Sc4Pt2Ag (R-3m)

The starting structure is a calculated one from the Alexandria database (agm005976888).

The geometry is from PBEsol (VASP, 450 eV cutoff) under symmetry constraints. Single-point runs followed with r2SCAN (VASP). Values from the machine-learned potential SevenNet-0 follow a separate relaxation.

Computing times, on virtual CPUs of a shared AMD EPYC server
Method | k-points | One run
PBEsol (VASP) | 9×9×9 | 4.1 min on 1 CPU
r2SCAN (VASP) | 9×9×9 | 3.1 min on 4 CPUs
SevenNet-0 | n/a | under 1 s on 1 CPU
One run is the wall time to compute the 7-atom cell from scratch, at fixed geometry with those k-points, plus any analysis of its bands, orbitals and charges, which differs between methods.

The density of states is a broadened average over interpolated bands, and can be 20% or more from the value at the Fermi level itself.

data_Sc4Pt2Ag
_symmetry_space_group_name_H-M 'R-3m'
_symmetry_Int_Tables_number 166
_cell_length_a 4.623
_cell_length_b 4.623
_cell_length_c 22.175
_cell_angle_alpha 90
_cell_angle_beta 90
_cell_angle_gamma 120
loop_
_atom_site_label
_atom_site_fract_x
_atom_site_fract_y
_atom_site_fract_z
Sc1 0 0 0.1295
Sc2 0 0 0.381
Ag1 0 0 0
Pt1 0 0 0.252

At 0 K, PBEsol finds no imaginary vibration at the zone centre.

Property | PBEsol | SevenNet-0 | r2SCAN
Formation energy (eV/atom) | −0.809 | −0.898 | n/a
Volume per atom (Å³) | 19.55 | 20.28 | n/a
Bulk modulus (GPa) | 111 | 92 | n/a
Density of states at E_F (states/eV per atom) | 0.82 | n/a | 0.69
Shear modulus (GPa) | 29 | 18 | n/a
Debye temperature from elasticity (K) | 236 | 184 | n/a
Highest phonon at Γ (cm⁻¹) | 251 | 211 | n/a

It has no band gap in PBEsol.